Relaxed structures from a DFT study of interstitial B in TiO2 (P42/mnm)

They can include metastable forms and reference structures, such as a clean host or a free molecule. Learned potentials proposed many of the starting structures, and made any amorphous part.

A periodic cell (BO52Ti26, charge +3), relaxed in r2SCAN:
79
Lattice="9.1927 0 -2.9531 0 4.5963 -8.8593 4.5963 9.1927 0" pbc="T T T"
Ti 6.914 6.96 -10.37
O 10.064 8.297 -10.365
O 10.087 12.848 -10.354
O 8.302 5.496 -10.341
O 8.292 10.159 -10.304
Ti 11.519 11.417 -10.308
Ti 4.819 4.576 -8.934
O 7.808 7.808 -8.871
Ti 4.612 9.158 -8.862
Ti 9.173 9.207 -8.863
O 5.997 10.603 -8.854
O 10.611 10.587 -8.851
O 12.438 12.384 -8.893
Ti 9.197 4.694 -8.805
O 1.591 5.701 -8.83
O 5.999 6.018 -8.848
O 10.55 6.074 -8.849
O 3.196 7.775 -8.845
O 7.609 12.682 -8.831
B 2.304 4.593 -8.122
O 5.505 3.708 -7.397
O 1.198 3.887 -7.422
O 3.406 5.304 -7.415
O 8.307 5.495 -7.379
Ti 6.906 6.919 -7.379
O 5.527 8.318 -7.386
O 10.103 8.301 -7.391
O 3.686 10.054 -7.385
O 8.313 10.101 -7.398
O 12.895 10.087 -7.395
Ti 11.55 11.487 -7.395
Ti 11.468 6.852 -7.333
Ti 2.291 7.089 -7.319
Ti 6.879 11.3 -7.338
O 3.241 3.125 -5.895
O 7.801 3.199 -5.916
Ti 4.594 4.536 -5.887
Ti 9.206 4.493 -5.881
O 5.952 6.009 -5.942
O 10.6 5.975 -5.888
O 3.239 7.768 -5.905
O 7.803 7.79 -5.91
Ti 4.593 9.184 -5.893
Ti 9.293 9.163 -5.897
O 5.957 10.615 -5.902
O 10.602 10.598 -5.914
O 8.286 5.494 -4.452
Ti 6.912 6.889 -4.491
O 8.311 0.944 -4.433
Ti 2.336 2.335 -4.424
Ti 6.831 2.309 -4.424
O 10.078 3.649 -4.386
O 0.923 3.708 -4.438
O 5.48 3.705 -4.44
O 3.68 5.473 -4.447
Ti 11.472 6.88 -4.431
O 5.502 8.295 -4.439
O 10.106 8.293 -4.426
O 8.293 10.079 -4.444
O 6.021 1.395 -2.962
O 7.765 3.234 -2.953
Ti 9.155 4.678 -2.966
O 5.984 6.001 -2.958
O 10.584 5.987 -2.958
O 3.181 7.793 -2.951
O 7.767 7.804 -2.96
Ti 4.631 9.168 -2.979
Ti 9.124 9.222 -2.975
Ti 13.582 9.201 -3.008
O 1.42 1.383 -2.938
O 3.196 3.195 -2.938
Ti 4.57 4.658 -2.933
O 12.403 7.768 -2.931
O 3.77 0.938 -1.492
Ti 2.341 2.272 -1.508
O 5.485 3.699 -1.485
O 3.701 5.494 -1.466
Ti 6.822 6.923 -1.538
O 5.42 8.257 -1.493

A periodic cell (BO52Ti26, charge +3), relaxed in r2SCAN:
79
Lattice="9.1927 0 -2.9531 0 4.5963 -8.8593 4.5963 9.1927 0" pbc="T T T"
Ti 6.898 6.89 -10.385
O 10.078 8.314 -10.36
Ti 11.701 11.505 -10.42
O 8.316 5.499 -10.347
O 8.48 10.392 -10.33
O 9.9 12.596 -10.331
B 9.194 11.493 -9.623
Ti 9.248 4.637 -8.906
O 1.387 6.026 -8.886
O 6.011 5.976 -8.895
O 10.591 6.016 -8.876
O 3.196 7.789 -8.882
O 7.774 7.803 -8.9
Ti 4.602 9.16 -8.897
O 6.002 10.597 -8.885
O 10.3 10.785 -8.92
O 8.082 12.199 -8.91
O 12.399 12.385 -8.897
Ti 4.566 4.795 -8.812
Ti 9.197 8.996 -8.811
O 0.951 3.708 -7.446
O 5.533 3.769 -7.39
O 3.645 5.482 -7.395
O 8.298 5.498 -7.425
Ti 6.883 6.882 -7.355
Ti 2.299 6.966 -7.404
O 5.504 8.284 -7.412
O 10.134 8.314 -7.397
O 8.262 10.015 -7.385
O 3.69 10.07 -7.39
O 12.839 10.098 -7.441
Ti 6.909 11.432 -7.361
Ti 11.501 11.593 -7.371
Ti 9.171 4.637 -5.954
O 3.212 3.17 -5.932
O 7.788 3.218 -5.933
Ti 4.632 4.522 -5.893
O 5.982 6.006 -5.93
O 10.593 6.002 -5.941
O 3.21 7.784 -5.94
O 7.802 7.773 -5.933
Ti 4.63 9.151 -5.915
Ti 9.231 9.276 -5.923
O 5.997 10.587 -5.937
O 10.582 10.617 -5.933
O 10.09 3.712 -4.456
Ti 2.367 6.836 -4.457
Ti 6.926 6.928 -4.479
Ti 11.442 6.912 -4.482
O 12.884 10.12 -4.458
Ti 2.254 2.335 -4.436
Ti 6.902 2.294 -4.401
O 0.901 3.698 -4.448
O 5.489 3.68 -4.443
O 3.705 5.489 -4.447
O 8.309 5.518 -4.444
O 5.474 8.299 -4.443
O 10.069 8.282 -4.428
O 8.287 10.076 -4.439
O 1.381 1.408 -2.979
O 6.011 1.359 -2.955
O 3.188 3.188 -2.978
O 7.782 3.238 -2.953
Ti 9.271 4.639 -3.041
O 6.008 5.948 -2.985
O 10.665 5.961 -2.999
O 3.199 7.801 -2.974
O 7.715 7.838 -2.987
O 12.383 7.838 -2.988
Ti 4.505 9.235 -3.013
Ti 9.104 9.178 -3.004
Ti 4.537 4.571 -2.947
Ti 6.675 6.881 -1.568
O 3.691 0.896 -1.482
Ti 2.262 2.287 -1.519
O 5.481 3.675 -1.491
O 3.721 5.504 -1.498
O 5.489 8.321 -1.492
Ti 0.044 0.058 -0.018

A periodic cell (BO128Ti64, charge +3), relaxed in r2SCAN:
193
Lattice="-9.1927 -9.1927 0 9.1927 -9.1927 0 0 -9.1927 11.8124" pbc="T T T"
Ti 0 -18.385 0.015
O 1.401 -16.987 0.006
O -1.396 -15.185 0.007
Ti 0.007 -13.786 0.017
O 1.402 -12.377 0.003
O 3.203 -10.582 0.004
O -1.396 -10.523 0.03
O 5.993 -7.796 0.007
O -5.986 -5.99 0.007
O 1.399 -3.264 0.031
O -3.196 -3.204 0.005
O -1.397 -1.409 0.003
Ti -2.495 -6.921 1.401
Ti 2.5 -6.869 1.4
O -0.9 -17.488 1.48
Ti -2.3 -16.09 1.484
Ti 2.308 -16.081 1.486
O -3.701 -14.69 1.472
O 0.905 -14.683 1.479
O -5.477 -12.874 1.474
O -0.901 -12.875 1.479
O 3.698 -12.893 1.477
Ti -6.893 -11.499 1.454
Ti -2.301 -11.478 1.45
Ti 2.32 -11.505 1.478
Ti 6.88 -11.464 1.476
O -8.288 -10.104 1.479
O -3.712 -10.106 1.475
O 0.9 -10.07 1.489
O 5.499 -10.086 1.478
O -5.486 -8.289 1.472
O 3.685 -8.305 1.487
O -0.706 -7.995 1.508
O 0.711 -5.791 1.508
O -3.679 -5.482 1.488
O -0.894 -3.717 1.491
B 0.004 -6.893 2.215
Ti 0.007 -18.384 2.946
O 1.406 -16.988 2.95
Ti -4.569 -13.757 2.947
Ti -0.001 -13.785 2.946
O -7.777 -12.403 2.944
O -1.41 -10.575 2.941
O -3.173 -7.791 2.94
O 1.107 -7.602 2.921
O -1.1 -6.184 2.924
O 3.177 -5.997 2.94
O -3.209 -16.988 2.951
O -1.401 -15.183 2.95
O 3.212 -15.186 2.952
Ti 4.616 -13.774 2.973
O -3.191 -12.39 2.953
O 1.397 -12.382 2.957
O 5.982 -12.372 2.955
O -5.997 -10.589 2.955
O 3.214 -10.607 2.955
O 7.801 -10.596 2.958
Ti 0.028 -9.39 3.028
Ti -4.614 -9.218 2.952
Ti 4.591 -9.203 2.974
Ti -0.023 -4.397 3.033
O 0.906 -19.289 4.423
O -0.898 -17.484 4.424
O 3.712 -17.486 4.428
Ti -2.302 -16.083 4.413
Ti 2.309 -16.085 4.411
O -3.706 -14.687 4.426
O 0.904 -14.688 4.424
O 5.567 -14.689 4.4
O -5.501 -12.885 4.426
O -0.9 -12.882 4.422
O 3.716 -12.91 4.44
O 8.247 -12.896 4.445
Ti 2.344 -11.547 4.434
Ti 6.861 -11.432 4.438
O -3.686 -10.094 4.426
O 0.951 -10.084 4.443
O 5.481 -10.071 4.438
O -0.93 -8.371 4.449
O 3.631 -8.291 4.401
Ti -6.866 -11.469 4.461
Ti -2.313 -11.509 4.462
Ti -2.284 -6.966 4.487
Ti 2.296 -6.813 4.483
O 0.934 -5.416 4.45
O 1.391 -21.559 5.912
O -1.4 -19.777 5.902
Ti 0.014 -18.379 5.883
O -3.222 -16.982 5.892
O 1.411 -16.984 5.898
O -6.008 -15.182 5.908
O -1.406 -15.187 5.897
O 3.227 -15.19 5.892
Ti -4.593 -13.771 5.896
Ti -0.003 -13.792 5.884
Ti 4.644 -13.816 5.922
O -3.202 -12.39 5.909
O 1.404 -12.395 5.902
O 5.993 -12.38 5.904
O -5.984 -10.59 5.911
O -1.387 -10.616 5.912
O 3.204 -10.599 5.905
Ti -4.591 -9.205 5.898
Ti 4.552 -9.164 5.921
O -3.179 -7.797 5.909
O 1.373 -7.768 5.902
O -1.367 -6.019 5.902
Ti -9.165 -13.814 5.961
Ti -0.01 -9.157 5.954
Ti -2.322 -16.097 7.348
Ti 2.324 -16.076 7.348
O -0.905 -22.075 7.396
Ti -2.31 -20.685 7.372
Ti 2.288 -20.692 7.401
O -3.713 -19.276 7.37
O 0.903 -19.273 7.383
O -5.519 -17.485 7.388
O -0.901 -17.477 7.366
O 3.711 -17.481 7.371
Ti -6.905 -16.101 7.431
Ti 6.918 -16.072 7.428
O -8.292 -14.678 7.404
O -3.706 -14.691 7.37
O 0.906 -14.694 7.368
O 5.524 -14.688 7.389
O -5.5 -12.888 7.38
O -0.897 -12.899 7.383
O 3.717 -12.897 7.37
Ti -2.278 -11.476 7.397
Ti 2.313 -11.486 7.373
O -3.686 -10.091 7.381
O 0.909 -10.097 7.394
O -0.895 -8.303 7.404
Ti -0.016 -18.364 8.814
Ti 4.59 -18.37 8.841
O -3.201 -16.992 8.847
O 1.41 -16.983 8.839
O -1.406 -15.188 8.839
O 3.205 -15.18 8.848
Ti -4.583 -13.797 8.838
Ti 0.018 -13.802 8.814
Ti -0.012 -22.952 8.894
O -3.188 -21.564 8.872
O 1.399 -21.571 8.872
O -1.398 -19.757 8.852
O 3.201 -19.775 8.862
Ti -4.592 -18.4 8.87
O -7.797 -16.989 8.874
O 6.009 -16.986 8.86
O -6.002 -15.187 8.86
O 7.805 -15.184 8.875
Ti 4.601 -13.774 8.869
O -3.195 -12.397 8.862
O 1.401 -12.414 8.854
O -1.392 -10.602 8.871
O 3.192 -10.608 8.872
Ti 0.015 -9.221 8.89
O 0.901 -23.87 10.346
O 3.7 -22.073 10.332
Ti 2.316 -20.679 10.344
Ti -2.265 -20.632 10.321
O -3.703 -19.288 10.337
O 0.906 -19.268 10.332
O 5.499 -19.29 10.333
O -5.498 -17.489 10.341
O -0.873 -17.457 10.341
O 3.723 -17.474 10.332
O 8.297 -17.495 10.344
Ti -2.278 -16.061 10.282
Ti 2.276 -16.099 10.281
O -3.716 -14.698 10.331
O 0.877 -14.714 10.342
O 5.504 -14.684 10.34
O -0.901 -12.903 10.333
O 3.707 -12.884 10.336
Ti -2.315 -11.494 10.341
Ti 2.272 -11.537 10.323
O -0.893 -22.054 10.35
Ti -6.894 -16.08 10.36
Ti 6.901 -16.093 10.359
O 0.898 -10.118 10.351
Ti 4.576 -22.953 11.783
Ti -4.54 -22.937 11.807
O -3.175 -21.564 11.801
O -6.013 -19.8 11.803
Ti -4.651 -18.427 11.81
Ti 0.084 -18.364 11.751
Ti 4.619 -18.403 11.78
O -3.187 -17.035 11.798
O 1.479 -17.018 11.792
O -1.474 -15.153 11.792
O 3.191 -15.138 11.797
Ti -0.081 -13.804 11.758

A periodic cell (BO52Ti26, charge +3), relaxed in HSE06:
79
Lattice="9.1927 0 -2.9531 0 4.5963 -8.8593 4.5963 9.1927 0" pbc="T T T"
O 8.322 5.492 -10.351
Ti 6.902 6.89 -10.395
O 10.071 8.316 -10.355
Ti 11.706 11.5 -10.422
O 8.485 10.397 -10.327
O 9.895 12.594 -10.331
B 9.194 11.494 -9.622
Ti 9.25 4.637 -8.914
O 1.394 6.025 -8.889
O 6.013 5.98 -8.897
O 10.599 6.014 -8.878
O 3.19 7.787 -8.881
O 7.774 7.802 -8.9
Ti 4.603 9.153 -8.903
O 6.009 10.607 -8.883
O 10.296 10.791 -8.916
O 8.091 12.199 -8.909
O 12.386 12.372 -8.894
Ti 4.572 4.805 -8.809
Ti 9.189 8.994 -8.804
O 0.942 3.714 -7.44
O 5.529 3.773 -7.376
O 3.661 5.477 -7.404
O 8.306 5.492 -7.424
Ti 6.877 6.887 -7.352
Ti 2.294 6.969 -7.407
O 5.494 8.294 -7.411
O 10.12 8.319 -7.403
O 8.263 10.014 -7.371
O 3.692 10.067 -7.392
O 12.851 10.089 -7.434
Ti 6.903 11.413 -7.351
Ti 11.503 11.609 -7.364
Ti 9.165 4.645 -5.965
O 3.203 3.168 -5.931
O 7.782 3.209 -5.935
Ti 4.637 4.518 -5.886
O 5.992 6.014 -5.935
O 10.6 6.008 -5.939
O 3.199 7.778 -5.942
O 7.787 7.762 -5.932
Ti 4.626 9.143 -5.911
Ti 9.241 9.283 -5.925
O 6.005 10.598 -5.938
O 10.59 10.62 -5.93
O 0.897 3.708 -4.452
O 10.082 3.719 -4.453
Ti 2.376 6.829 -4.459
Ti 6.928 6.928 -4.483
Ti 11.435 6.918 -4.483
O 12.89 10.11 -4.456
Ti 2.247 2.349 -4.433
Ti 6.904 2.287 -4.393
O 5.484 3.689 -4.445
O 3.708 5.486 -4.442
O 8.317 5.504 -4.447
O 5.461 8.309 -4.449
O 10.068 8.288 -4.434
O 8.297 10.074 -4.442
O 1.392 1.42 -2.977
O 6.017 1.371 -2.954
O 3.182 3.187 -2.976
O 7.772 3.225 -2.953
Ti 9.29 4.64 -3.046
O 6.014 5.965 -2.975
O 10.668 5.963 -3.012
O 3.191 7.796 -2.979
O 7.709 7.833 -3.001
O 12.377 7.823 -2.979
Ti 4.497 9.24 -3.013
Ti 9.085 9.166 -3.024
Ti 4.538 4.572 -2.938
Ti 6.671 6.885 -1.563
O 3.705 0.887 -1.491
Ti 2.264 2.277 -1.515
O 5.475 3.685 -1.49
O 3.727 5.493 -1.502
O 5.488 8.322 -1.49
Ti 0.051 0.055 -0.011

A periodic cell (BO52Ti26, charge +2, net moment 1 μB), relaxed in HSE06:
79
Lattice="9.1927 0 -2.9531 0 4.5963 -8.8593 4.5963 9.1927 0" pbc="T T T"
O 8.324 5.499 -10.357
Ti 6.915 6.87 -10.404
Ti 11.703 11.496 -10.432
O 10.122 8.299 -10.278
O 8.471 10.414 -10.275
O 9.895 12.593 -10.321
B 9.191 11.507 -9.595
O 1.397 6.029 -8.885
O 6.011 5.985 -8.903
O 10.611 6.001 -8.869
O 3.19 7.787 -8.887
O 7.766 7.816 -8.91
Ti 4.608 9.138 -8.901
O 6.01 10.612 -8.885
O 10.298 10.8 -8.9
O 8.092 12.221 -8.889
O 12.387 12.376 -8.898
Ti 0.067 4.636 -8.838
Ti 9.24 4.65 -8.848
Ti 4.563 4.816 -8.81
Ti 9.185 9.003 -8.811
O 0.947 3.712 -7.451
O 5.537 3.778 -7.375
O 3.667 5.473 -7.398
O 8.302 5.5 -7.444
Ti 6.904 6.863 -7.365
Ti 2.274 6.983 -7.404
O 5.489 8.303 -7.42
O 10.119 8.316 -7.403
O 8.26 10.027 -7.357
O 3.688 10.067 -7.392
O 12.85 10.093 -7.436
Ti 11.515 11.615 -7.369
Ti 6.899 11.416 -7.35
O 5.976 6.031 -5.953
O 3.206 3.168 -5.932
O 7.78 3.202 -5.94
Ti 4.64 4.521 -5.891
Ti 9.2 4.629 -5.86
O 10.604 6.006 -5.938
O 3.218 7.769 -5.929
O 7.777 7.78 -5.948
Ti 4.63 9.131 -5.91
Ti 9.238 9.274 -5.936
O 6.005 10.598 -5.941
O 10.588 10.617 -5.933
O 0.901 3.699 -4.476
O 5.49 3.691 -4.451
O 10.101 3.667 -4.533
O 8.26 5.53 -4.534
Ti 2.386 6.836 -4.458
Ti 6.93 6.924 -4.496
Ti 11.427 6.904 -4.472
O 5.458 8.314 -4.452
O 12.89 10.111 -4.463
Ti 6.904 2.273 -4.413
Ti 2.241 2.353 -4.436
O 3.712 5.485 -4.439
O 10.068 8.289 -4.435
O 8.302 10.068 -4.445
O 1.404 1.4 -2.993
O 6.014 1.362 -2.957
O 3.198 3.176 -2.988
O 7.761 3.207 -2.961
Ti 9.228 4.654 -2.998
O 6.019 5.965 -2.976
O 10.679 5.984 -3.011
O 3.197 7.798 -2.981
O 7.715 7.823 -3.005
O 12.384 7.829 -2.979
Ti 4.493 9.244 -3.007
Ti 9.078 9.168 -3.024
Ti 4.539 4.564 -2.937
Ti 6.67 6.888 -1.566
O 3.708 0.878 -1.495
Ti 2.239 2.295 -1.522
O 5.476 3.686 -1.493
O 3.731 5.493 -1.511
O 5.494 8.327 -1.492

A periodic cell (BO52Ti26, charge +3), relaxed in DD-RSH-CAM:
79
Lattice="9.1927 0 -2.9531 0 4.5963 -8.8593 4.5963 9.1927 0" pbc="T T T"
O 8.324 5.49 -10.351
Ti 6.9 6.891 -10.399
O 10.067 8.321 -10.352
Ti 11.703 11.492 -10.424
O 8.487 10.399 -10.323
O 9.891 12.592 -10.327
B 9.193 11.494 -9.622
Ti 9.248 4.634 -8.912
O 1.398 6.026 -8.889
O 6.015 5.985 -8.897
O 10.601 6.015 -8.88
O 3.187 7.784 -8.88
O 7.772 7.799 -8.9
Ti 4.602 9.152 -8.904
O 6.014 10.614 -8.886
O 10.292 10.794 -8.92
O 8.093 12.197 -8.914
O 12.379 12.365 -8.896
Ti 4.583 4.802 -8.808
Ti 9.182 8.997 -8.802
O 0.937 3.716 -7.439
O 5.525 3.774 -7.375
O 3.668 5.476 -7.406
O 8.31 5.488 -7.423
Ti 6.88 6.89 -7.354
Ti 2.29 6.962 -7.407
O 5.491 8.297 -7.411
O 10.114 8.321 -7.405
O 8.266 10.015 -7.37
O 3.697 10.066 -7.394
O 12.856 10.087 -7.432
Ti 6.901 11.409 -7.35
Ti 11.501 11.61 -7.362
Ti 9.17 4.645 -5.963
O 3.199 3.166 -5.931
O 7.778 3.206 -5.934
Ti 4.629 4.525 -5.886
O 5.997 6.014 -5.934
O 10.604 6.011 -5.939
O 3.194 7.777 -5.942
O 7.782 7.76 -5.931
Ti 4.621 9.142 -5.911
Ti 9.242 9.275 -5.923
O 6.007 10.6 -5.936
O 10.592 10.622 -5.93
O 0.895 3.712 -4.454
O 10.082 3.722 -4.453
Ti 2.373 6.833 -4.459
Ti 6.923 6.922 -4.484
Ti 11.441 6.918 -4.484
O 5.458 8.312 -4.45
O 12.892 10.106 -4.456
Ti 2.248 2.347 -4.432
Ti 6.902 2.289 -4.396
O 5.48 3.693 -4.446
O 3.708 5.483 -4.442
O 8.321 5.501 -4.446
O 10.067 8.292 -4.435
O 8.302 10.071 -4.443
O 1.396 1.424 -2.976
O 6.018 1.374 -2.954
O 3.181 3.185 -2.975
O 7.771 3.221 -2.953
Ti 9.294 4.638 -3.045
O 6.014 5.973 -2.973
O 10.668 5.967 -3.013
O 3.188 7.794 -2.981
O 7.709 7.829 -3.003
O 12.376 7.816 -2.977
Ti 4.505 9.239 -3.012
Ti 9.081 9.165 -3.025
Ti 4.542 4.57 -2.941
Ti 6.673 6.896 -1.564
O 3.711 0.881 -1.489
Ti 2.271 2.28 -1.512
O 5.475 3.689 -1.49
O 3.729 5.488 -1.502
O 5.485 8.326 -1.489
Ti 0.046 0.058 -0.009

A periodic cell (BO52Ti26, charge +2, net moment 1 μB), relaxed in DD-RSH-CAM:
79
Lattice="9.1927 0 -2.9531 0 4.5963 -8.8593 4.5963 9.1927 0" pbc="T T T"
O 8.324 5.498 -10.355
Ti 6.904 6.868 -10.411
Ti 11.703 11.488 -10.436
O 10.119 8.295 -10.253
O 8.47 10.418 -10.259
O 9.893 12.593 -10.31
B 9.19 11.509 -9.589
Ti 9.243 4.643 -8.865
O 1.395 6.037 -8.887
O 6.01 5.992 -8.901
O 10.612 6.005 -8.865
O 3.183 7.789 -8.883
O 7.767 7.803 -8.909
Ti 4.601 9.141 -8.901
O 6.016 10.619 -8.891
O 10.295 10.801 -8.901
O 8.096 12.224 -8.887
O 12.381 12.367 -8.896
Ti 0.059 4.642 -8.843
Ti 4.575 4.813 -8.812
Ti 9.174 9.004 -8.805
O 0.946 3.716 -7.447
O 5.534 3.781 -7.372
O 3.678 5.478 -7.405
O 8.305 5.498 -7.448
Ti 6.902 6.87 -7.368
Ti 2.269 6.974 -7.399
O 5.487 8.303 -7.42
O 10.107 8.318 -7.398
O 8.267 10.025 -7.353
O 3.697 10.072 -7.396
O 12.855 10.091 -7.432
Ti 6.902 11.411 -7.35
Ti 11.507 11.614 -7.373
O 5.982 6.028 -5.95
O 3.204 3.168 -5.934
O 7.774 3.197 -5.938
Ti 4.631 4.53 -5.896
Ti 9.196 4.631 -5.892
O 10.612 6.011 -5.935
O 3.215 7.768 -5.928
O 7.772 7.777 -5.95
Ti 4.624 9.133 -5.912
Ti 9.239 9.266 -5.919
O 6.01 10.597 -5.942
O 10.588 10.615 -5.935
O 10.102 3.678 -4.557
O 8.273 5.529 -4.558
O 0.901 3.702 -4.481
O 5.486 3.694 -4.455
Ti 2.385 6.839 -4.45
Ti 6.937 6.906 -4.499
Ti 11.436 6.908 -4.465
O 5.457 8.317 -4.456
O 12.897 10.107 -4.462
Ti 2.244 2.348 -4.442
Ti 6.897 2.269 -4.418
O 3.715 5.482 -4.436
O 10.066 8.286 -4.435
O 8.298 10.065 -4.438
O 1.404 1.41 -2.993
O 6.01 1.362 -2.958
O 3.194 3.178 -2.99
O 7.752 3.194 -2.967
Ti 9.226 4.647 -2.986
O 6.02 5.973 -2.971
O 10.69 6 -3.006
O 3.196 7.798 -2.98
O 7.715 7.816 -3.006
O 12.391 7.825 -2.97
Ti 4.507 9.238 -3.01
Ti 9.073 9.167 -3.02
Ti 4.546 4.556 -2.944
Ti 6.675 6.901 -1.568
O 3.716 0.873 -1.491
Ti 2.229 2.317 -1.519
O 5.474 3.688 -1.49
O 3.734 5.486 -1.513
O 5.492 8.327 -1.488
